Relaxed structures: BeSe

In BeSe, every Se atom was replaced by S or Te. Each began in the structure of BeSe, and the atoms and the lattice relaxed within its symmetry.

BeSe (P-3m1), relaxed in optB86b-vdW (VASP):
{"group": "P-3m1", "cell": {"a": 3.652, "c": 6.385}, "sites": [["Be", "2d", "1/3", "2/3", 0.3768], ["Se", "2d", "1/3", "2/3", 0.7406]]}

BeS (P-3m1), relaxed in rVV10 (our DFT code):
{"group": "P-3m1", "cell": {"a": 3.482, "c": 6.071}, "sites": [["Be", "2d", "1/3", "2/3", 0.6364], ["S", "2d", "1/3", "2/3", 0.269]]}

BeTe (P-3m1), relaxed in rVV10 (our DFT code):
{"group": "P-3m1", "cell": {"a": 3.975, "c": 6.973}, "sites": [["Be", "2d", "1/3", "2/3", 0.3838], ["Te", "2d", "1/3", "2/3", 0.7477]]}

BeTe (P-3m1), relaxed in optB86b-vdW (VASP):
{"group": "P-3m1", "cell": {"a": 3.95, "c": 6.937}, "sites": [["Be", "2d", "1/3", "2/3", 0.6148], ["Te", "2d", "1/3", "2/3", 0.251]]}

BeS (P-3m1), held on the lattice of BeSe, relaxed in HSE06+D3 (VASP):
{"group": "P-3m1", "cell": {"a": 3.619, "c": 6.487}, "sites": [["Be", "2d", "1/3", "2/3", 0.6249], ["S", "2d", "1/3", "2/3", 0.292]]}

BeS (P-3m1), held on the lattice of BeSe, relaxed in rVV10 (our DFT code):
{"group": "P-3m1", "cell": {"a": 3.671, "c": 6.419}, "sites": [["Be", "2d", "1/3", "2/3", 0.3693], ["S", "2d", "1/3", "2/3", 0.7115]]}

BeS (P-3m1), held on the lattice of BeSe, relaxed in optB86b-vdW (VASP):
{"group": "P-3m1", "cell": {"a": 3.652, "c": 6.385}, "sites": [["Be", "2d", "1/3", "2/3", 0.6292], ["S", "2d", "1/3", "2/3", 0.2864]]}
